Computed properties of Rb2CaZn2Se2S2 (Cm)

Rb2CaZn2Se2S2 was modelled from Rb2CaZn2Se4 (C2/m) by replacing 50% of the Se by S in an ordered pattern.

How was it computed?
Our DFT code relaxed the cell in HSE06, with our DFT code's soft PAW datasets, plane waves to 420 eV, Gaussian smearing of 0.02 eV, and energies, forces and stresses corrected to twice the k-points along each axis by r2SCAN's change. A copy was also relaxed with r2SCAN (our DFT code) and the machine-learned potential SevenNet-0.

Computing times, on virtual CPUs of a shared AMD EPYC server
Method | k-points | One run
HSE06 (our DFT code) | 4×2×4 | 2 min on 1 CPU
r2SCAN (our DFT code) | 6×4×6 | 2.1 min on 1 CPU
r2SCAN+D4 (our DFT code) | 6×4×6 | 74 s on 1 CPU
TASK (VASP) | 6×4×6 | not given
DSH (our DFT code) | 4×2×4 | 2.7 min on 1 CPU
SevenNet-0 | n/a | under 1 s on 1 CPU
One run is the wall time to compute the 9-atom cell from scratch, at fixed geometry with those k-points, plus any analysis of its bands, orbitals and charges, which differs between methods. One run of DSH (our DFT code) leaves out the run for its permittivity. Semilocal runs correct the energies, forces and stresses of HSE06 (our DFT code) for a coarse k-mesh, and a single run's time leaves them out.

The formation energy's elemental references include the S8 molecule. The HSE06 k-mesh is coarse, which can put its gap about 0.05 eV off.

What does the calculation predict?
Property | Method and value
Band gap (eV) | HSE06 gives 2.92, r2SCAN gives 2.47
Formation energy (eV/atom) | HSE06 gives −1.355, r2SCAN gives −1.433, SevenNet-0 gives −1.231
Volume per atom (Å³) | HSE06 gives 27.13, r2SCAN gives 26.72, SevenNet-0 gives 27.55
Bulk modulus (GPa) | HSE06 gives 27, r2SCAN gives 30, SevenNet-0 gives 24

In HSE06 the gap is nearly direct. The hybrid DSH in our DFT code disagrees on the band gap, giving 3.80 eV. TASK in the program VASP disagrees on the band gap, giving 3.69 eV.

What is known of its stability?
At 0 K, PBEsol in our DFT code finds no imaginary vibration at the zone centre. Its HSE06 energy of mixing from Rb2CaZn2Se4 and Rb2CaZn2S4 in the C2/m structure is +5 meV/atom.

Where are the atoms?
Monoclinic, Cm (No. 8), with a = 15.749 Å, b = 4.098 Å, c = 8.019 Å, β = 109.4°
Ca 2a (0.0032, 0, 0.996)
Zn 2a (0.6707, 0, 0.976), 2a (0.3270, 0, 0.026)
Se 2a (0.7938, 0, 0.829), 2a (0.4767, 0, 0.236)
S 2a (0.2059, 0, 0.152), 2a (0.5276, 0, 0.778)
Rb 2a (0.8719, 0, 0.457), 2a (0.1231, 0, 0.549)